Relaxed structures: LiTi2S4

In LiTi2S4, every S atom was replaced by O, Se or Te. Each began in the structure of LiTi2S4, and the atoms and the lattice relaxed within its symmetry.

LiTi2S4 (Fd-3m), relaxed in PBEsol (VASP):
{"group": "Fd-3m", "origin": 2, "cell": {"a": 10.022}, "sites": [["Li", "8b", 0.125, 0.125, 0.625], ["S", "32e", 0.0076, 0.0076, 0.2424], ["Ti", "16c", 0, 0, 0]]}

LiTi2Se4 (Fd-3m), held on the lattice of LiTi2S4, relaxed in PBEsol (VASP):
{"group": "Fd-3m", "origin": 2, "cell": {"a": 10.023}, "sites": [["Li", "8b", 0.125, 0.125, 0.625], ["Se", "32e", 0.0024, 0.0024, 0.2476], ["Ti", "16c", 0, 0, 0]]}
